Monoclinic TiCoTe4 from first principles

This crystal was derived from TiNiTe4 (P2/m; itself made from NiTe2 by substitution) by replacing Ni by Co.

Method
We optimised the atoms and lattice with plane-wave PBEsol in our DFT code, keeping the symmetry. We then ran SCAN (VASP) on the result.

Computing times, on virtual CPUs of a shared Intel Xeon (Granite Rapids) server
Method | k-points | One run
PBEsol (our DFT code) | 6×9×5 | 1.7 min on 1 CPU
SCAN (VASP) | 6×9×5 | not given
One run is the wall time to compute the 6-atom cell from scratch, at fixed geometry with those k-points, plus any analysis of its bands, orbitals and charges, which differs between methods.

A machine-learned potential finds that this structure, once disturbed, distorts and gains at least 32 meV per atom. The density of states is a broadened average over interpolated bands, and can be 20% or more from the value at the Fermi level itself. The properties listed below are for a state with no moment on Co.

Structure
The crystal is monoclinic (P2/m). Its primitive cell in POSCAR format:
TiCoTe4
1.0
6.2763 0 -0.0963
0 3.7009 0
-0.0526 0 6.1983
Ti Co Te
1 1 4
Direct
0 0.5 0.5
0 0 0
0.2424 0.5 0.1475
0.7317 0 0.3168
0.2683 0 0.6832
0.7576 0.5 0.8525

Properties
Method | Formation energy (eV/atom) | Volume per atom (Å³) | Density of states at E_F (states/eV per atom)
PBEsol | −0.385 | 23.99 | 0.53
SCAN | n/a | n/a | 0.38

It has no band gap in PBEsol, and the states at the Fermi level are mainly Te p, Ti d and Co d. Local-orbital PBE in the program CP2K disagrees on the volume per atom, giving 26.99 Å³. The machine-learned potential MACE-MPA-0 has no result, as it relaxes the crystal to another structure.